Relaxed structures: HfNb2N3

In HfNb2N3, every Nb atom was replaced by Ta or W. Each began in the structure of HfNb2N3, and the atoms and the lattice relaxed within its symmetry.

HfTa2N3 (P2/m), unstable to distortion according to a learned potential, relaxed in PBE (VASP):
{"group": "P2/m", "cell": {"a": 5.478, "b": 3.148, "c": 7.694, "beta": 90.14}, "sites": [["Hf", "2n", 0.331, 0.5, 0.6662], ["N", "1f", 0, 0.5, 0.5], ["N", "1g", 0.5, 0, 0.5], ["N", "2m", 0.1673, 0, 0.836], ["N", "2n", 0.3349, 0.5, 0.1633], ["Ta", "1b", 0, 0.5, 0], ["Ta", "1d", 0.5, 0, 0], ["Ta", "2m", 0.1682, 0, 0.328]]}

HfW2N3 (P2/m), held on the lattice of HfNb2N3, relaxed in r2SCAN (VASP):
{"group": "P2/m", "cell": {"a": 5.482, "b": 3.138, "c": 7.677, "beta": 90.12}, "sites": [["Hf", "2n", 0.3396, 0.5, 0.6834], ["N", "1f", 0, 0.5, 0.5], ["N", "1g", 0.5, 0, 0.5], ["N", "2m", 0.1457, 0, 0.833], ["N", "2n", 0.3081, 0.5, 0.178], ["W", "1b", 0, 0.5, 0], ["W", "1d", 0.5, 0, 0], ["W", "2m", 0.1588, 0, 0.371]]}

HfW2N3 (P2/m), held on the lattice of HfNb2N3, relaxed in PBE (VASP):
{"group": "P2/m", "cell": {"a": 5.485, "b": 3.148, "c": 7.705, "beta": 90.08}, "sites": [["Hf", "2n", 0.3379, 0.5, 0.6782], ["N", "1f", 0, 0.5, 0.5], ["N", "1g", 0.5, 0, 0.5], ["N", "2m", 0.1479, 0, 0.8341], ["N", "2n", 0.3117, 0.5, 0.1735], ["W", "1b", 0, 0.5, 0], ["W", "1d", 0.5, 0, 0], ["W", "2m", 0.1639, 0, 0.3632]]}
